Relaxed structures: NbS

One point defect at a time was put into NbS: S vacancy; C interstitial. The perfect cell has 36 atoms. Its lattice was held, and the atoms relaxed.

A neutral S vacancy in NbS (P-3m1), 36-atom cell, relaxed in r2SCAN (VASP):
{"group": "R3m", "cell": {"a": 9.887, "c": 19.879}, "sites": [["Nb", "9b", 0.2177, 0.1088, 0.7786], ["Nb", "9b", 0.2198, 0.4397, 0.7762], ["Nb", "9b", 0.2204, 0.1102, 0.2757], ["Nb", "9b", 0.2207, 0.4413, 0.1126], ["Nb", "9b", 0.221, 0.442, 0.6123], ["Nb", "9b", 0.2221, 0.111, 0.6114], ["S", "3a", 0, 0, 0.0284], ["S", "3a", 0, 0, 0.6936], ["S", "9b", 0.1093, 0.5546, 0.5302], ["S", "9b", 0.1105, 0.5552, 0.8595], ["S", "9b", 0.111, 0.2219, 0.527], ["S", "18c", 0.0013, 0.3276, 0.3611]]}

A neutral S vacancy in NbS (P-3m1), 36-atom cell, relaxed in PBEsol (VASP):
{"group": "R3m", "cell": {"a": 9.754, "c": 19.802}, "sites": [["Nb", "9b", 0.2197, 0.1099, 0.7786], ["Nb", "9b", 0.2207, 0.4413, 0.7764], ["Nb", "9b", 0.2208, 0.4416, 0.1125], ["Nb", "9b", 0.2212, 0.4424, 0.6122], ["Nb", "9b", 0.222, 0.111, 0.2758], ["Nb", "9b", 0.2222, 0.1111, 0.6113], ["S", "3a", 0, 0, 0.028], ["S", "3a", 0, 0, 0.6941], ["S", "9b", 0.1093, 0.5547, 0.5298], ["S", "9b", 0.1106, 0.5553, 0.8598], ["S", "9b", 0.1107, 0.2214, 0.5272], ["S", "18c", 0.001, 0.3276, 0.361]]}

A neutral C interstitial in NbS (P-3m1), 36-atom cell, relaxed in r2SCAN (VASP):
{"group": "R3m", "cell": {"a": 9.887, "c": 19.879}, "sites": [["C", "3a", 0, 0, 0.3556], ["Nb", "9b", 0.0744, 0.5372, 0.8899], ["Nb", "9b", 0.0967, 0.5483, 0.0596], ["Nb", "9b", 0.1068, 0.2135, 0.892], ["Nb", "9b", 0.1083, 0.2166, 0.0591], ["Nb", "9b", 0.1096, 0.5548, 0.3927], ["Nb", "9b", 0.1108, 0.2216, 0.559], ["S", "3a", 0, 0, 0.2699], ["S", "3a", 0, 0, 0.6437], ["S", "3a", 0, 0, 0.977], ["S", "9b", 0.2162, 0.1081, 0.4705], ["S", "9b", 0.2202, 0.1101, 0.8098], ["S", "9b", 0.2211, 0.4421, 0.8114], ["S", "18c", 0.0025, 0.3354, 0.6421]]}

A neutral C interstitial in NbS (P-3m1), 36-atom cell, relaxed in PBEsol (VASP):
{"group": "R3m", "cell": {"a": 9.754, "c": 19.802}, "sites": [["C", "3a", 0, 0, 0.3572], ["Nb", "9b", 0.0772, 0.5386, 0.8898], ["Nb", "9b", 0.0949, 0.5474, 0.0595], ["Nb", "9b", 0.1081, 0.2162, 0.8921], ["Nb", "9b", 0.109, 0.218, 0.059], ["Nb", "9b", 0.1101, 0.5551, 0.3926], ["Nb", "9b", 0.1109, 0.2217, 0.5587], ["S", "3a", 0, 0, 0.2717], ["S", "3a", 0, 0, 0.6432], ["S", "3a", 0, 0, 0.9766], ["S", "9b", 0.2158, 0.1079, 0.4707], ["S", "9b", 0.2195, 0.1097, 0.81], ["S", "9b", 0.2215, 0.4431, 0.811], ["S", "18c", 0.0026, 0.3351, 0.642]]}
